Relaxed structures: WMoSeSTe2

In WMoSeSTe2, one Se atom in 4 was replaced by P, Cl or As. All runs used one cell of 24 atoms, in which the atoms and the lattice relaxed.

P substituting for Se in WMoSeSTe2 (P3m1), 1 in 4, relaxed in rev-vdW-DF2 (VASP):
{"group": "P3m1", "cell": {"a": 6.785, "c": 13.038}, "sites": [["Mo", "1a", 0, 0, 0.2621], ["Mo", "3d", 0.0004, 0.5002, 0.2612], ["P", "1a", 0, 0, 0.8703], ["S", "1c", "2/3", "1/3", 0.3728], ["S", "3d", 0.167, 0.334, 0.3731], ["Se", "3d", 0.0013, 0.5007, 0.8821], ["Te", "1a", 0, 0, 0.6098], ["Te", "1c", "2/3", "1/3", 0.116], ["Te", "3d", 0.1657, 0.3313, 0.1154], ["Te", "3d", 0.5005, 0.0009, 0.613], ["W", "1c", "2/3", "1/3", 0.7584], ["W", "3d", 0.1638, 0.3275, 0.7589]]}

Cl substituting for Se in WMoSeSTe2 (P3m1), 1 in 4, relaxed in rev-vdW-DF2 (VASP):
{"group": "P3m1", "cell": {"a": 6.73, "c": 13.291}, "sites": [["Cl", "1a", 0, 0, 0.8681], ["Mo", "1a", 0, 0, 0.2662], ["Mo", "3d", 0.0007, 0.5004, 0.2657], ["S", "1c", "2/3", "1/3", 0.3763], ["S", "3d", 0.1668, 0.3335, 0.3766], ["Se", "3d", 0.5005, 0.001, 0.8782], ["Te", "1a", 0, 0, 0.6095], ["Te", "1c", "2/3", "1/3", 0.1219], ["Te", "3d", 0.0011, 0.5005, 0.6073], ["Te", "3d", 0.1663, 0.3327, 0.1216], ["W", "1c", "2/3", "1/3", 0.7527], ["W", "3d", 0.17, 0.34, 0.7524]]}

As substituting for Se in WMoSeSTe2 (P3m1), 1 in 4, relaxed in rev-vdW-DF2 (VASP):
{"group": "P3m1", "cell": {"a": 6.798, "c": 13.041}, "sites": [["As", "1a", 0, 0, 0.8809], ["Mo", "1a", 0, 0, 0.2616], ["Mo", "3d", 0.0003, 0.5001, 0.2612], ["S", "1c", "2/3", "1/3", 0.3725], ["S", "3d", 0.1668, 0.3337, 0.3729], ["Se", "3d", 0.0007, 0.5004, 0.8809], ["Te", "1a", 0, 0, 0.6121], ["Te", "1c", "2/3", "1/3", 0.1161], ["Te", "3d", 0.166, 0.3321, 0.1156], ["Te", "3d", 0.5006, 0.0012, 0.6116], ["W", "1c", "2/3", "1/3", 0.7574], ["W", "3d", 0.1662, 0.3325, 0.7576]]}
